Relaxed structures: TaNbC2

One point defect at a time was put into TaNbC2: C vacancy (next to 2 Nb and 3 Ta); Nb vacancy; Nb-on-Ta antisite. The perfect cell has 32 atoms. Its lattice was held, and the atoms relaxed.

TaNbC2 (P-6m2), relaxed in LDA (VASP):
{"group": "P-6m2", "cell": {"a": 3.672, "c": 4.365}, "sites": [["C", "1a", 0, 0, 0], ["C", "1d", "1/3", "2/3", 0.5], ["Nb", "1b", 0, 0, 0.5], ["Ta", "1c", "1/3", "2/3", 0]]}

A neutral C vacancy (next to 2 Nb and 3 Ta) in TaNbC2 (P-6m2), 32-atom cell, relaxed in LDA (VASP):
{"group": "P-6m2", "cell": {"a": 7.343, "c": 8.73}, "sites": [["C", "1b", 0, 0, 0.5], ["C", "2i", "2/3", "1/3", 0.2498], ["C", "3j", 0.0105, 0.5052, 0], ["C", "3k", 0.0011, 0.5006, 0.5], ["C", "6n", 0.1638, 0.3276, 0.249], ["Nb", "2g", 0, 0, 0.2613], ["Nb", "6n", 0.0013, 0.5007, 0.2487], ["Ta", "1e", "2/3", "1/3", 0], ["Ta", "1f", "2/3", "1/3", 0.5], ["Ta", "3j", 0.1617, 0.3235, 0], ["Ta", "3k", 0.1686, 0.3371, 0.5]]}

A neutral Nb vacancy in TaNbC2 (P-6m2), 32-atom cell, relaxed in LDA (VASP):
{"group": "P-6m2", "cell": {"a": 7.343, "c": 8.73}, "sites": [["C", "1e", "2/3", "1/3", 0], ["C", "1f", "2/3", "1/3", 0.5], ["C", "2g", 0, 0, 0.2433], ["C", "3j", 0.1745, 0.349, 0], ["C", "3k", 0.164, 0.3281, 0.5], ["C", "6n", 0.5006, 0.0012, 0.2496], ["Nb", "1b", 0, 0, 0.5], ["Nb", "3j", 0.0031, 0.5015, 0], ["Nb", "3k", 0.003, 0.5015, 0.5], ["Ta", "2i", "2/3", "1/3", 0.2486], ["Ta", "6n", 0.1641, 0.3282, 0.2476]]}

A neutral Nb-on-Ta antisite in TaNbC2 (P-6m2), 32-atom cell, relaxed in LDA (VASP):
{"group": "P-6m2", "cell": {"a": 7.343, "c": 8.73}, "sites": [["C", "1c", "1/3", "2/3", 0], ["C", "1d", "1/3", "2/3", 0.5], ["C", "2g", 0, 0, 0.2508], ["C", "3j", 0.3353, 0.1677, 0], ["C", "3k", 0.3334, 0.1667, 0.5], ["C", "6n", 0.0002, 0.5001, 0.25], ["Nb", "1a", 0, 0, 0], ["Nb", "2h", "1/3", "2/3", 0.2501], ["Nb", "6n", 0.3333, 0.1666, 0.2498], ["Ta", "1b", 0, 0, 0.5], ["Ta", "3j", 0.0003, 0.5002, 0], ["Ta", "3k", 0.5001, 0.0001, 0.5]]}
